Relaxed structures: GaAl3O6

In GaAl3O6, every Al atom was replaced by Sc, In or Lu. Each began in the structure of GaAl3O6, and the atoms and the lattice relaxed within its symmetry.

GaSc3O6 (Cm), unstable to distortion according to a learned potential, relaxed in PBE (VASP):
{"group": "Cm", "cell": {"a": 11.573, "b": 3.141, "c": 6.802, "beta": 105.89}, "sites": [["Ga", "2a", 0.3521, 0, 0.6599], ["O", "2a", 0.0208, 0.5, 0.7936], ["O", "2a", 0.1613, 0, 0.5319], ["O", "2a", 0.2104, 0, 0.1482], ["O", "2a", 0.2899, 0.5, 0.8522], ["O", "2a", 0.3469, 0.5, 0.4817], ["O", "2a", 0.472, 0, 0.2067], ["Sc", "2a", 0.1355, 0, 0.8229], ["Sc", "2a", 0.1486, 0.5, 0.3326], ["Sc", "2a", 0.3625, 0.5, 0.1703]]}

GaIn3O6 (Cm), relaxed in PBE (VASP):
{"group": "Cm", "cell": {"a": 11.631, "b": 3.299, "c": 7.183, "beta": 105.6}, "sites": [["Ga", "2a", 0.3567, 0, 0.6264], ["In", "2a", 0.1367, 0, 0.8315], ["In", "2a", 0.1519, 0.5, 0.3418], ["In", "2a", 0.3606, 0.5, 0.1598], ["O", "2a", 0.0108, 0.5, 0.7861], ["O", "2a", 0.1791, 0, 0.5471], ["O", "2a", 0.204, 0, 0.1557], ["O", "2a", 0.274, 0.5, 0.8627], ["O", "2a", 0.3534, 0.5, 0.4764], ["O", "2a", 0.4728, 0, 0.2124]]}
